Crystal record: Hg4S3Te (P-4m2)

This crystal was modelled from Cd4S3Te (P-4m2; itself made from CdS by substitution) by replacing Cd by Hg.

Method
PBEsol: plane-wave DFT (VASP), gave the structure
PBEsol0: hybrid DFT (VASP), at the PBEsol geometry
PET-OMat-S+D3(BJ): machine-learned potential, relaxed for itself
r2SCAN: meta-GGA DFT (VASP), relaxed for itself

Computing times, on virtual CPUs of a shared server
Method | k-points | Work | Runs | Total CPU time
PBEsol (VASP) | 6×6×2 or 7×7×3 | 4 cells of 8 atoms, relaxed, some with phonons and elastic constants | 93 | 2.2 h
r2SCAN (VASP) | 6×6×2 | 2 cells of 8 atoms, relaxed, with phonons | 28 | 2.4 h
PBEsol0 (VASP) | 4×4×1 or 4×4×2 | 4 cells of 8 atoms, fixed geometry | 4 | 67 min
PET-OMat-S+D3(BJ) | n/a | 4 cells of 8 atoms, relaxed, some with phonons and elastic constants | 111 | 0.7 min
This crystal was computed as one of a series. A total includes any relaxation, mostly from another method's geometry, and further runs for band edges, spin states, other properties or references, whose cells and meshes can differ.

Spin-orbit coupling is left out of the properties listed below, though the crystal holds Hg and Te. The formation energy's elemental references include the S8 molecule. A review of the runs doubts the band gap from PBEsol0 (VASP), as the k-mesh, or the interpolation on it, may be too coarse. A review of the runs doubts the band gap from PBEsol0 (VASP), as the run may have ended in a false, metastable or unconverged electronic or spin state.

Structure
The crystal is tetragonal (P-4m2). Its primitive cell in fractional coordinates:
a, b, c = 4.291, 4.291, 12.005 Å; α, β, γ = 90°, 90°, 90°
S 0 0 0.2658
S 0.5 0.5 0.5
S 0 0 0.7342
Hg 0.5 0 0.6167
Hg 0 0.5 0.8524
Hg 0.5 0 0.1476
Hg 0 0.5 0.3833
Te 0.5 0.5 0

Properties
Property | Method and value
Band gap (eV) | PBEsol gives 0.00, PBEsol0 gives 0.67, r2SCAN gives 0.00
Formation energy (eV/atom) | PBEsol gives −0.147, PET-OMat-S+D3(BJ) gives −0.151
Volume per atom (Å³) | PBEsol gives 27.63, PET-OMat-S+D3(BJ) gives 28.11, r2SCAN gives 28.36
Bulk modulus (GPa) | PBEsol gives 54
Shear modulus (GPa) | PBEsol gives 13
Debye temperature from elasticity (K) | PBEsol gives 145

It has no band gap in PBEsol. Local-orbital RPBE in the program SIESTA disagrees on the formation energy, giving −0.400 eV/atom.

Stability
At 0 K, PBEsol finds no imaginary vibration at the zone centre, though PET-OMat-S+D3(BJ) finds a vibration that is very soft or unstable.